Relaxed structures: Cr3Ge

Biaxial strain was applied to Cr3Ge in the (111) plane. Positive strain is tensile. The atoms and the rest of the lattice relaxed, so that the only stress is the imposed one.

Cr3Ge (Pm-3n), relaxed in LAK (VASP):
{"group": "Pm-3n", "cell": {"a": 4.597}, "sites": [["Cr", "6c", 0, 0.5, 0.25], ["Ge", "2a", 0, 0, 0]]}

Cr3Ge (Pm-3n), -1.5% biaxial strain in the (111) plane, relaxed in r2SCAN (VASP):
{"group": "R-3c", "cell": {"a": 6.323, "c": 7.953}, "sites": [["Cr", "18e", 0, 0.2492, 0.25], ["Ge", "6b", 0, 0, 0]]}

Cr3Ge (Pm-3n), -1.5% biaxial strain in the (111) plane, relaxed in PBEsol (GPAW):
{"group": "R-3c", "cell": {"a": 6.316, "c": 7.946}, "sites": [["Cr", "18e", 0, 0.2492, 0.25], ["Ge", "6b", 0, 0, 0]]}

Cr3Ge (Pm-3n), -3% biaxial strain in the (111) plane, relaxed in r2SCAN (VASP):
{"group": "R-3c", "cell": {"a": 6.227, "c": 8.05}, "sites": [["Cr", "18e", 0, 0.2483, 0.25], ["Ge", "6b", 0, 0, 0]]}

Cr3Ge (Pm-3n), -3% biaxial strain in the (111) plane, relaxed in PBEsol (GPAW):
{"group": "R-3c", "cell": {"a": 6.22, "c": 8.045}, "sites": [["Cr", "18e", 0, 0.2483, 0.25], ["Ge", "6b", 0, 0, 0]]}

Cr3Ge (Pm-3n), -4.5% biaxial strain in the (111) plane, relaxed in r2SCAN (VASP):
{"group": "R-3c", "cell": {"a": 6.13, "c": 8.155}, "sites": [["Cr", "18e", 0, 0.2474, 0.25], ["Ge", "6b", 0, 0, 0]]}

Cr3Ge (Pm-3n), -4.5% biaxial strain in the (111) plane, relaxed in PBEsol (GPAW):
{"group": "R-3c", "cell": {"a": 6.124, "c": 8.153}, "sites": [["Cr", "18e", 0, 0.2474, 0.25], ["Ge", "6b", 0, 0, 0]]}

Cr3Ge (Pm-3n), -4.5% biaxial strain in the (111) plane, relaxed in LAK (VASP):
{"group": "R-3c", "cell": {"a": 6.209, "c": 8.256}, "sites": [["Cr", "18e", 0, 0.2474, 0.25], ["Ge", "6b", 0, 0, 0]]}

Cr3Ge (Pm-3n), -4.5% biaxial strain in the (111) plane, other dimensions held, relaxed in r2SCAN (VASP):
{"group": "R-3c", "cell": {"a": 6.13, "c": 7.862}, "sites": [["Cr", "18e", 0, 0.2485, 0.25], ["Ge", "6b", 0, 0, 0]]}

Cr3Ge (Pm-3n), -4.5% biaxial strain in the (111) plane, other dimensions held, relaxed in PBEsol (GPAW):
{"group": "R-3c", "cell": {"a": 6.124, "c": 7.854}, "sites": [["Cr", "18e", 0, 0.2485, 0.25], ["Ge", "6b", 0, 0, 0]]}
